Computed properties of Zr3V2Zn (P4/mmm)

Zr3V2Zn was built from Zr3Ti2Zn (P4/mmm) by replacing Ti by V.

Structure relaxed by r2SCAN in a DFT program. Relaxed separately: the hybrid HSE06 and PBEsol.

Computing times, on virtual CPUs of a shared AMD EPYC server
Method | k-points | One run
r2SCAN | 12×12×3 | 40 s on 1 CPU
PBEsol | 12×12×3 | 29 s on 1 CPU
r2SCAN+D3(BJ)-ATM | 12×12×3 | 41 s on 1 CPU
HISS | 10×10×3 | 38 s on 4 CPUs
HSE06 | 10×10×3 | 39 s on 4 CPUs
PBEsol+DMFT (w2dynamics) | 10×10×4 | not given
One run is the wall time to compute the 6-atom cell from scratch, at fixed geometry with those k-points, plus any analysis of its bands, orbitals and charges, which differs between methods. DMFT's k-points and times are for primitive cells, which can have fewer atoms, and one run covers its bands and all the iterations of its loop.

The cell's proportions changed by 32% as it relaxed. The properties listed below are for a state without spin. A further run found that under PBEsol a magnetic state lies lower, so the missing moment comes from the set-up and isn't that functional's prediction. Bulk Zr3V2Zn was computed without spin, since parallel spins gain little or nothing in it. At its relaxed geometry under PBEsol, an antiparallel start keeps its moments and ends about 60 meV per magnetic atom lower, so the moment, gap and stability given are not the ground state's. HSE06 tends to make a metal's bands too wide and its moments too large, so a GGA is often nearer to measurement. The density of states is a broadened average over interpolated bands, and can be 20% or more from the value at the Fermi level itself. A review of the runs doubts the volume per atom and density of states from HISS, as the run may have ended in a false, metastable or unconverged electronic or spin state.

data_Zr3V2Zn
_symmetry_space_group_name_H-M 'P4/mmm'
_symmetry_Int_Tables_number 123
_cell_length_a 3.304
_cell_length_b 3.304
_cell_length_c 10.036
_cell_angle_alpha 90
_cell_angle_beta 90
_cell_angle_gamma 90
loop_
_atom_site_label
_atom_site_fract_x
_atom_site_fract_y
_atom_site_fract_z
V1 0.5 0.5 0.1599
Zn1 0.5 0.5 0.5
Zr1 0 0 0
Zr2 0 0 0.3276

At 0 K, r2SCAN finds no imaginary vibration at the zone centre, though the hybrid HISS in a DFT program finds it unstable against strain. In r2SCAN it is unstable against its elements, as long as it has no moment.

Property | Method and value
Formation energy (eV/atom) | r2SCAN gives 0.058, HSE06 gives 0.065, PBEsol gives 0.044
Volume per atom (Å³) | r2SCAN gives 18.26, HSE06 gives 18.62, PBEsol gives 17.65
Bulk modulus (GPa) | HSE06 gives 113, PBEsol gives 122
Density of states at E_F (states/eV per atom) | r2SCAN gives 1.49, HSE06 gives 0.69, PBEsol gives 1.55
Shear modulus (GPa) | HSE06 gives 45, PBEsol gives 32
Debye temperature from elasticity (K) | HSE06 gives 330, PBEsol gives 278

It has no band gap in r2SCAN, and the states at the Fermi level are mainly V d and Zr d. It has none in HISS or HSE06 either. Dynamical mean-field theory (PBEsol+DMFT in w2dynamics; U = 4.9 eV and J = 0.64 eV on V d) describes the paramagnet at 600 K. Such results depend on U and J. The paramagnet is a bad metal, in which d electrons of V scatter too strongly to form quasiparticles, so it has no mass enhancement. It has unscreened d moments of up to 1.8 μB.